Crystal record: Pb2MnZnO2SeS (P3m1)

This crystal was built from Sr2MnZnO2S2 (P3m1) by making a 2 + 2 superlattice of S and Se (0001) planes, then replacing Sr by Pb.

HSE06: hybrid DFT (VASP), gave the structure
r2SCAN: meta-GGA DFT (VASP), relaxed for itself

Computing times, on virtual CPUs of a shared Intel Xeon server
Method | k-points | One run
HSE06 (VASP) | 3×3×1 | not given
r2SCAN (VASP) | 7×7×1 | not given
Hartree-Fock (VASP) | 4×4×1 | not given
PBEsol+DMFT (w2dynamics) | 10×10×2 | 17 min on 8 CPUs
One run is the wall time to compute the 16-atom cell from scratch, at fixed geometry with those k-points, plus any analysis of its bands, orbitals and charges, which differs between methods. Semilocal runs correct the energies, forces and stresses of HSE06 (VASP) for a coarse k-mesh, and a single run's time leaves them out. DMFT's k-points and times are for primitive cells, which can have fewer atoms, and one run covers its bands and all the iterations of its loop.

Spin-orbit coupling is left out of the properties listed below, though the crystal holds Pb. The formation energy's elemental references include antiferromagnetic fcc Mn and the S8 molecule. The HSE06 k-mesh is coarse, which can put its gap about 0.1 eV off. Bulk Pb2MnZnO2SeS was computed with parallel spins. At its relaxed geometry under PBEsol, one antiparallel start ends within 15 meV per magnetic atom, so the true order is left open.

The crystal is trigonal (P3m1). Its primitive cell in POSCAR format:
Pb2MnZnO2SeS
1.0
3.9226 0 0
-1.9613 3.3971 0
0 0 24.8813
O Se S Mn Zn Pb
4 2 2 2 2 4
Direct
0.6667 0.3333 0.0308
0.6667 0.3333 0.541
0.6667 0.3333 0.2819
0.6667 0.3333 0.7827
0 0 0.148
0.3333 0.6667 0.4077
0 0 0.652
0.3333 0.6667 0.9005
0.6667 0.3333 0.3618
0.6667 0.3333 0.8627
0.6667 0.3333 0.1085
0.6667 0.3333 0.6187
0 0 0.5054
0 0 0.9952
0.3333 0.6667 0.246
0.3333 0.6667 0.7466

Band gap (eV): HSE06 gives 1.53, r2SCAN gives 0.77
Formation energy (eV/atom): HSE06 gives −1.033, r2SCAN gives −1.110
Spin moment per atom (μB): HSE06 gives 0.62, r2SCAN gives 0.62
Volume per atom (Å³): HSE06 gives 20.72, r2SCAN gives 20.59

In HSE06 the valence edge is mainly Se p and Mn d. Hartree-Fock typically makes a semiconductor's gap 5.9 eV too wide. Hartree-Fock in the program VASP disagrees on the band gap, giving 7.80 eV. PBEsol in the program VASP disagrees on the band gap, giving 0.17 eV. Dynamical mean-field theory (PBEsol+DMFT in w2dynamics; U = 6.8 eV and J = 0.76 eV on Mn d; a static U of 8 eV on O p and 3 eV on S p and 3 eV on Se p) describes the paramagnet at 600 K. Such results depend on U and J, and a gap is typically 0.6 eV off. The paramagnet is an insulator, whose states are 32% Mn d just below the gap and 1% just above. It has a gap of about 1.5 eV and unscreened d moments of up to 4.8 μB.

At 0 K, the machine-learned potential MACE-MPA-0 finds a vibration that is very soft or unstable.